Computed properties of CuBaH3 (Pm-3m)

CuBaH3 was built from LiBaH3 (Pm-3m) by replacing Li by Cu.

Structure relaxed by PBEsol in the program GPAW. Relaxed separately: the machine-learned potential SevenNet-0 and LDA (VASP).

Computing times, on virtual CPUs of a shared server
Method | k-points | One run
PBEsol (GPAW) | 9×9×9 | 28 s on 2 CPUs
LDA (VASP) | 9×9×9 | not given
SevenNet-0 | n/a | under 1 s on 1 CPU
One run is the wall time to compute the 5-atom cell from scratch, at fixed geometry with those k-points, plus any analysis of its bands, orbitals and charges, which differs between methods.

A machine-learned potential finds that this structure, once disturbed, distorts and gains at least 30 meV per atom. The density of states is a broadened average over interpolated bands, and can be 20% or more from the value at the Fermi level itself. The orbitals' densities at the program's own Fermi level add up to more than the PBEsol density of states. Two such values in three are over 10% too low, and some by half.

The crystal is cubic (Pm-3m). Its primitive cell in fractional coordinates:
a, b, c = 3.87, 3.87, 3.87 Å; α, β, γ = 90°, 90°, 90°
H 0.5 0 0.5
H 0.5 0.5 0
H 0 0.5 0.5
Cu 0.5 0.5 0.5
Ba 0 0 0

Property | PBEsol | SevenNet-0 | LDA
Formation energy (eV/atom) | −0.350 | −0.285 | n/a
Volume per atom (Å³) | 11.59 | 12.41 | 11.13
Bulk modulus (GPa) | n/a | 60 | n/a
Density of states at E_F (states/eV per atom) | 0.06 | n/a | 0.07
Highest phonon at Γ (cm⁻¹) | 888 | 745 | n/a

It has no band gap in PBEsol, and the states at the Fermi level are mainly Cu d and Cu s.

At 0 K, PBEsol finds no imaginary vibration at the zone centre, though SevenNet-0 finds it unstable, with imaginary vibration at the zone centre (down to 718i cm⁻¹).